Relaxed structures: TaW6Al

One point defect at a time was put into TaW6Al: W-on-Ta antisite; W vacancy (site 1 of 3). The perfect cell has 32 atoms. Its lattice was held, and the atoms relaxed.

TaW6Al (P4/mmm), relaxed in r2SCAN+rVV10:
{"group": "P4/mmm", "cell": {"a": 4.474, "c": 6.348}, "sites": [["Al", "1d", 0.5, 0.5, 0.5], ["Ta", "1a", 0, 0, 0], ["W", "1b", 0, 0, 0.5], ["W", "1c", 0.5, 0.5, 0], ["W", "4i", 0, 0.5, 0.2481]]}

A neutral W-on-Ta antisite in TaW6Al (P4/mmm), 32-atom cell, relaxed in r2SCAN:
{"group": "I4/mmm", "cell": {"a": 8.969, "c": 12.726}, "sites": [["Al", "8f", 0.25, 0.25, 0.25], ["Ta", "2b", 0, 0, 0.5], ["Ta", "4c", 0, 0.5, 0], ["W", "2a", 0, 0, 0], ["W", "4d", 0, 0.5, 0.25], ["W", "4e", 0, 0, 0.2498], ["W", "8h", 0.2497, 0.2497, 0], ["W", "16n", 0, 0.2483, 0.1231], ["W", "16n", 0, 0.2503, 0.3759]]}

A neutral W-on-Ta antisite in TaW6Al (P4/mmm), 32-atom cell, relaxed in PBEsol:
{"group": "I4/mmm", "cell": {"a": 8.923, "c": 12.676}, "sites": [["Al", "8f", 0.25, 0.25, 0.25], ["Ta", "2b", 0, 0, 0.5], ["Ta", "4c", 0, 0.5, 0], ["W", "2a", 0, 0, 0], ["W", "4d", 0, 0.5, 0.25], ["W", "4e", 0, 0, 0.2498], ["W", "8h", 0.2497, 0.2497, 0], ["W", "16n", 0, 0.2485, 0.1231], ["W", "16n", 0, 0.2503, 0.3759]]}

A neutral W vacancy (site 1 of 3) in TaW6Al (P4/mmm), 32-atom cell, relaxed in r2SCAN:
{"group": "Imm2", "cell": {"a": 8.969, "b": 8.969, "c": 12.726}, "sites": [["Al", "4c", 0.2323, 0.5, 0.2399], ["Al", "4c", 0.2499, 0.5, 0.752], ["Ta", "4d", 0, 0.2506, 0.501], ["Ta", "4d", 0, 0.2589, 0.0045], ["W", "2a", 0, 0, 0.1217], ["W", "2a", 0, 0, 0.3772], ["W", "2a", 0, 0, 0.6259], ["W", "2a", 0, 0, 0.8734], ["W", "2b", 0, 0.5, 0.3779], ["W", "2b", 0, 0.5, 0.6233], ["W", "2b", 0, 0.5, 0.8772], ["W", "4c", 0.2477, 0, 0.9994], ["W", "4c", 0.2491, 0.5, 0.0016], ["W", "4d", 0, 0.2448, 0.252], ["W", "4d", 0, 0.2491, 0.7519], ["W", "8e", 0.2485, 0.2519, 0.6241], ["W", "8e", 0.249, 0.2456, 0.8746]]}

A neutral W vacancy (site 1 of 3) in TaW6Al (P4/mmm), 32-atom cell, relaxed in PBEsol:
{"group": "Imm2", "cell": {"a": 8.923, "b": 8.923, "c": 12.676}, "sites": [["Al", "4c", 0.2282, 0.5, 0.2381], ["Al", "4c", 0.2497, 0, 0.2523], ["Ta", "4d", 0, 0.2501, 0.501], ["Ta", "4d", 0, 0.259, 0.0047], ["W", "2a", 0, 0, 0.1215], ["W", "2a", 0, 0, 0.3776], ["W", "2a", 0, 0, 0.6265], ["W", "2a", 0, 0, 0.8728], ["W", "2b", 0, 0.5, 0.3786], ["W", "2b", 0, 0.5, 0.6234], ["W", "2b", 0, 0.5, 0.8772], ["W", "4c", 0.2476, 0, 0.9994], ["W", "4c", 0.2492, 0.5, 0.0018], ["W", "4d", 0, 0.2452, 0.252], ["W", "4d", 0, 0.2496, 0.7519], ["W", "8e", 0.2484, 0.2524, 0.624], ["W", "8e", 0.2485, 0.2453, 0.875]]}

A neutral W vacancy (site 1 of 3) in TaW6Al (P4/mmm), 32-atom cell, relaxed in r2SCAN+rVV10:
{"group": "Imm2", "cell": {"a": 8.948, "b": 8.948, "c": 12.696}, "sites": [["Al", "4c", 0.2317, 0.5, 0.2397], ["Al", "4c", 0.2499, 0.5, 0.7521], ["Ta", "4d", 0, 0.2505, 0.5009], ["Ta", "4d", 0, 0.259, 0.0046], ["W", "2a", 0, 0, 0.1217], ["W", "2a", 0, 0, 0.3772], ["W", "2a", 0, 0, 0.626], ["W", "2a", 0, 0, 0.8733], ["W", "2b", 0, 0.5, 0.378], ["W", "2b", 0, 0.5, 0.6234], ["W", "2b", 0, 0.5, 0.8771], ["W", "4c", 0.2477, 0, 0.9994], ["W", "4c", 0.2489, 0.5, 0.0017], ["W", "4d", 0, 0.2452, 0.2518], ["W", "4d", 0, 0.2492, 0.7518], ["W", "8e", 0.2484, 0.2519, 0.6241], ["W", "8e", 0.249, 0.2455, 0.8747]]}
